Trigonal SrZn2Au2Al2 from first principles

SrZn2Au2Al2 was built from SrMg2Au2Sn2 (R-3m) by replacing Sn by Al, then replacing Mg by Zn.

The DFT code relaxed the cell in r2SCAN, with the DFT code's soft PAW datasets, plane waves to 500 eV, Gaussian smearing of 0.1 eV. A copy was also relaxed with the hybrid HSE06, PBEsol and the machine-learned potential PET-OMat-S.

Computing times, on virtual CPUs of a shared AMD EPYC server
Method | k-points | One run
r2SCAN | 9×9×9 | 67 s on 1 CPU
PBEsol | 9×9×9 | 46 s on 1 CPU
HSE06 | 7×7×7 | 38 s on 6 CPUs
PET-OMat-S | n/a | under 1 s on 1 CPU
One run is the wall time to compute the 7-atom cell from scratch, at fixed geometry with those k-points, plus any analysis of its bands, orbitals and charges, which differs between methods.

A machine-learned potential finds that this structure, once disturbed, distorts and gains at least 38 meV per atom. HSE06 tends to make a metal's bands too wide and its moments too large, so a GGA is often nearer to measurement. The density of states is a broadened average over interpolated bands, and can be 20% or more from the value at the Fermi level itself.

The crystal is trigonal (R-3m). Its primitive cell in fractional coordinates:
a, b, c = 4.337, 4.337, 9.193 Å; α, β, γ = 103.64°, 103.64°, 60°
Zn 0.1397 0.1397 0.4192
Zn 0.8603 0.8603 0.5808
Sr 0 0 0
Al 0.2384 0.2384 0.7152
Al 0.7616 0.7616 0.2848
Au 0.4168 0.4168 0.2504
Au 0.5832 0.5832 0.7496

Formation energy (eV/atom): r2SCAN gives −0.411, HSE06 gives −0.374, PBEsol gives −0.361, PET-OMat-S gives −0.385
Volume per atom (Å³): r2SCAN gives 20.58, HSE06 gives 20.86, PBEsol gives 20.13, PET-OMat-S gives 21.03
Bulk modulus (GPa): r2SCAN gives 72
Density of states at E_F (states/eV per atom): r2SCAN gives 0.40, HSE06 gives 0.35, PBEsol gives 0.46
Shear modulus (GPa): r2SCAN gives 16
Debye temperature from elasticity (K): r2SCAN gives 179
Highest phonon at Γ (cm⁻¹): HSE06 gives 292, PBEsol gives 304, PET-OMat-S gives 277

It has no band gap in r2SCAN, and the states at the Fermi level are mainly Al p. It has none in HSE06 either. r2SCAN+D4 in a DFT program has no result, as its dispersion term jumps near this geometry.

At 0 K, PBEsol finds almost no stiffness against one strain.